Relaxed structures: La2IrO5

Biaxial strain was applied to La2IrO5 in the (100) plane. Positive strain is tensile. Indices refer to the conventional cell of the ordered crystal (I4/m). The atoms and the rest of the lattice relaxed, so that the only stress is the imposed one.

La2IrO5 (I4/m), relaxed in PBEsol (VASP):
{"group": "I4/m", "cell": {"a": 9.056, "c": 5.615}, "sites": [["Ir", "4e", 0, 0, 0.2649], ["La", "8h", 0.1026, 0.3158, 0], ["O", "4d", 0, 0.5, 0.25], ["O", "16i", 0.0953, 0.8101, 0.2534]]}

La2IrO5 (I4/m), -1.6% biaxial strain in the (100) plane, relaxed in r2SCAN (VASP):
{"group": "C2/m", "cell": {"a": 12.847, "b": 5.608, "c": 8.965, "beta": 134.13}, "sites": [["Ir", "4g", 0, 0.2664, 0], ["La", "4i", 0.1042, 0, 0.4208], ["La", "4i", 0.1839, 0.5, 0.7862], ["O", "4h", 0, 0.2513, 0.5], ["O", "8j", 0.0951, 0.2518, 0.9043], ["O", "8j", 0.1877, 0.2544, 0.283]]}

La2IrO5 (I4/m), -1.6% biaxial strain in the (100) plane, relaxed in PBEsol (VASP):
{"group": "C2/m", "cell": {"a": 12.777, "b": 5.525, "c": 8.911, "beta": 134.16}, "sites": [["Ir", "4g", 0, 0.2625, 0], ["La", "4i", 0.1033, 0, 0.419], ["La", "4i", 0.1848, 0.5, 0.7865], ["O", "4h", 0, 0.2513, 0.5], ["O", "8j", 0.0953, 0.2527, 0.9038], ["O", "8j", 0.1884, 0.2556, 0.2839]]}

La2IrO5 (I4/m), -0.8% biaxial strain in the (100) plane, relaxed in r2SCAN (VASP):
{"group": "C2/m", "cell": {"a": 12.864, "b": 5.654, "c": 9.038, "beta": 134.56}, "sites": [["Ir", "4g", 0, 0.2677, 0], ["La", "4i", 0.1038, 0, 0.4204], ["La", "4i", 0.1836, 0.5, 0.7864], ["O", "4h", 0, 0.2506, 0.5], ["O", "8j", 0.0951, 0.2522, 0.9052], ["O", "8j", 0.1884, 0.2535, 0.2836]]}

La2IrO5 (I4/m), -0.8% biaxial strain in the (100) plane, relaxed in PBEsol (VASP):
{"group": "C2/m", "cell": {"a": 12.79, "b": 5.57, "c": 8.983, "beta": 134.57}, "sites": [["Ir", "4g", 0, 0.2636, 0], ["La", "4i", 0.1029, 0, 0.4186], ["La", "4i", 0.1845, 0.5, 0.7866], ["O", "4h", 0, 0.2506, 0.5], ["O", "8j", 0.0953, 0.2531, 0.9046], ["O", "8j", 0.1891, 0.2545, 0.2845]]}

La2IrO5 (I4/m), +0.8% biaxial strain in the (100) plane, relaxed in r2SCAN (VASP):
{"group": "C2/m", "cell": {"a": 12.887, "b": 5.745, "c": 9.056, "beta": 134.55}, "sites": [["Ir", "4g", 0, 0.2712, 0], ["La", "4i", 0.1038, 0, 0.4205], ["La", "4i", 0.1833, 0.5, 0.7859], ["O", "4h", 0, 0.2506, 0.5], ["O", "8j", 0.0951, 0.2518, 0.9054], ["O", "8j", 0.1882, 0.253, 0.2834]]}

La2IrO5 (I4/m), +0.8% biaxial strain in the (100) plane, relaxed in PBEsol (VASP):
{"group": "C2/m", "cell": {"a": 12.813, "b": 5.66, "c": 9.001, "beta": 134.57}, "sites": [["Ir", "4g", 0, 0.2668, 0], ["La", "4i", 0.1029, 0, 0.4189], ["La", "4i", 0.1841, 0.5, 0.7862], ["O", "4h", 0, 0.2506, 0.5], ["O", "8j", 0.0953, 0.2527, 0.9047], ["O", "8j", 0.189, 0.2539, 0.2844]]}

La2IrO5 (I4/m), +1.6% biaxial strain in the (100) plane, relaxed in r2SCAN (VASP):
{"group": "C2/m", "cell": {"a": 12.888, "b": 5.79, "c": 9.002, "beta": 134.09}, "sites": [["Ir", "4g", 0, 0.2734, 0], ["La", "4i", 0.1043, 0, 0.4212], ["La", "4i", 0.1831, 0.5, 0.7851], ["O", "4h", 0, 0.2512, 0.5], ["O", "8j", 0.095, 0.2511, 0.9047], ["O", "8j", 0.1874, 0.2534, 0.2827]]}

La2IrO5 (I4/m), +1.6% biaxial strain in the (100) plane, relaxed in PBEsol (VASP):
{"group": "C2/m", "cell": {"a": 12.818, "b": 5.705, "c": 8.948, "beta": 134.13}, "sites": [["Ir", "4g", 0, 0.2686, 0], ["La", "4i", 0.1033, 0, 0.4194], ["La", "4i", 0.1839, 0.5, 0.7855], ["O", "4h", 0, 0.2512, 0.5], ["O", "8j", 0.0952, 0.2517, 0.9039], ["O", "8j", 0.1881, 0.2542, 0.2836]]}

La2IrO5 (I4/m), +1.6% biaxial strain in the (100) plane, other dimensions held, relaxed in r2SCAN (VASP):
{"group": "C2/m", "cell": {"a": 12.988, "b": 5.79, "c": 9.111, "beta": 134.55}, "sites": [["Ir", "4g", 0, 0.2729, 0], ["La", "4i", 0.1038, 0, 0.7868], ["La", "4i", 0.1828, 0.5, 0.58], ["O", "4h", 0, 0.2506, 0.5], ["O", "8j", 0.0943, 0.2517, 0.2834], ["O", "8j", 0.1875, 0.2525, 0.0928]]}

La2IrO5 (I4/m), +1.6% biaxial strain in the (100) plane, other dimensions held, relaxed in PBEsol (VASP):
{"group": "C2/m", "cell": {"a": 12.91, "b": 5.705, "c": 9.056, "beta": 134.55}, "sites": [["Ir", "4g", 0, 0.2674, 0], ["La", "4i", 0.1031, 0, 0.7868], ["La", "4i", 0.1835, 0.5, 0.5812], ["O", "4h", 0, 0.2506, 0.5], ["O", "8j", 0.0945, 0.2519, 0.2845], ["O", "8j", 0.1883, 0.253, 0.0935]]}
